Relaxed structures: Ca4Pt2FeNiN2

Biaxial strain was applied to Ca4Pt2FeNiN2 in the (001) plane. Positive strain is tensile. The atoms and the rest of the lattice relaxed, so that the only stress is the imposed one.

Ca4Pt2FeNiN2 (I4/mmm), -1.6% biaxial strain in the (001) plane, spin-polarized, relaxed in r2SCAN:
{"group": "I4/mmm", "cell": {"a": 6.901, "c": 7.212}, "sites": [["Ca", "8f", 0.25, 0.25, 0.25], ["Fe", "2a", 0, 0, 0], ["N", "4e", 0, 0, 0.25], ["Ni", "2b", 0, 0, 0.5], ["Pt", "4c", 0, 0.5, 0]]}

Ca4Pt2FeNiN2 (I4/mmm), -1.6% biaxial strain in the (001) plane, spin-polarized, relaxed in PBEsol:
{"group": "I4/mmm", "cell": {"a": 6.838, "c": 7.034}, "sites": [["Ca", "8f", 0.25, 0.25, 0.25], ["Fe", "2a", 0, 0, 0], ["N", "4e", 0, 0, 0.2474], ["Ni", "2b", 0, 0, 0.5], ["Pt", "4c", 0, 0.5, 0]]}

Ca4Pt2FeNiN2 (I4/mmm), -0.8% biaxial strain in the (001) plane, spin-polarized, relaxed in r2SCAN:
{"group": "I4/mmm", "cell": {"a": 6.957, "c": 7.156}, "sites": [["Ca", "8f", 0.25, 0.25, 0.25], ["Fe", "2a", 0, 0, 0], ["N", "4e", 0, 0, 0.2501], ["Ni", "2b", 0, 0, 0.5], ["Pt", "4c", 0, 0.5, 0]]}

Ca4Pt2FeNiN2 (I4/mmm), -0.8% biaxial strain in the (001) plane, spin-polarized, relaxed in PBEsol:
{"group": "I4/mmm", "cell": {"a": 6.893, "c": 7.015}, "sites": [["Ca", "8f", 0.25, 0.25, 0.25], ["Fe", "2a", 0, 0, 0], ["N", "4e", 0, 0, 0.2476], ["Ni", "2b", 0, 0, 0.5], ["Pt", "4c", 0, 0.5, 0]]}

Ca4Pt2FeNiN2 (I4/mmm), +0.8% biaxial strain in the (001) plane, spin-polarized, relaxed in r2SCAN:
{"group": "I4/mmm", "cell": {"a": 7.069, "c": 7.117}, "sites": [["Ca", "8f", 0.25, 0.25, 0.25], ["Fe", "2a", 0, 0, 0], ["N", "4e", 0, 0, 0.2503], ["Ni", "2b", 0, 0, 0.5], ["Pt", "4c", 0, 0.5, 0]]}

Ca4Pt2FeNiN2 (I4/mmm), +0.8% biaxial strain in the (001) plane, spin-polarized, relaxed in PBEsol:
{"group": "I4/mmm", "cell": {"a": 7.005, "c": 6.982}, "sites": [["Ca", "8f", 0.25, 0.25, 0.25], ["Fe", "2a", 0, 0, 0], ["N", "4e", 0, 0, 0.2478], ["Ni", "2b", 0, 0, 0.5], ["Pt", "4c", 0, 0.5, 0]]}

Ca4Pt2FeNiN2 (I4/mmm), +1.6% biaxial strain in the (001) plane, spin-polarized, relaxed in r2SCAN:
{"group": "I4/mmm", "cell": {"a": 7.125, "c": 7.1}, "sites": [["Ca", "8f", 0.25, 0.25, 0.25], ["Fe", "2a", 0, 0, 0], ["N", "4e", 0, 0, 0.2504], ["Ni", "2b", 0, 0, 0.5], ["Pt", "4c", 0, 0.5, 0]]}

Ca4Pt2FeNiN2 (I4/mmm), +1.6% biaxial strain in the (001) plane, spin-polarized, relaxed in PBEsol:
{"group": "I4/mmm", "cell": {"a": 7.06, "c": 6.967}, "sites": [["Ca", "8f", 0.25, 0.25, 0.25], ["Fe", "2a", 0, 0, 0], ["N", "4e", 0, 0, 0.2479], ["Ni", "2b", 0, 0, 0.5], ["Pt", "4c", 0, 0.5, 0]]}

Ca4Pt2FeNiN2 (I4/mmm), +1.6% biaxial strain in the (001) plane, other dimensions held, spin-polarized, relaxed in r2SCAN:
{"group": "I4/mmm", "cell": {"a": 7.125, "c": 7.136}, "sites": [["Ca", "8f", 0.25, 0.25, 0.25], ["Fe", "2a", 0, 0, 0], ["N", "4e", 0, 0, 0.2504], ["Ni", "2b", 0, 0, 0.5], ["Pt", "4c", 0, 0.5, 0]]}

Ca4Pt2FeNiN2 (I4/mmm), +1.6% biaxial strain in the (001) plane, other dimensions held, spin-polarized, relaxed in PBEsol:
{"group": "I4/mmm", "cell": {"a": 7.06, "c": 6.998}, "sites": [["Ca", "8f", 0.25, 0.25, 0.25], ["Fe", "2a", 0, 0, 0], ["N", "4e", 0, 0, 0.2478], ["Ni", "2b", 0, 0, 0.5], ["Pt", "4c", 0, 0.5, 0]]}
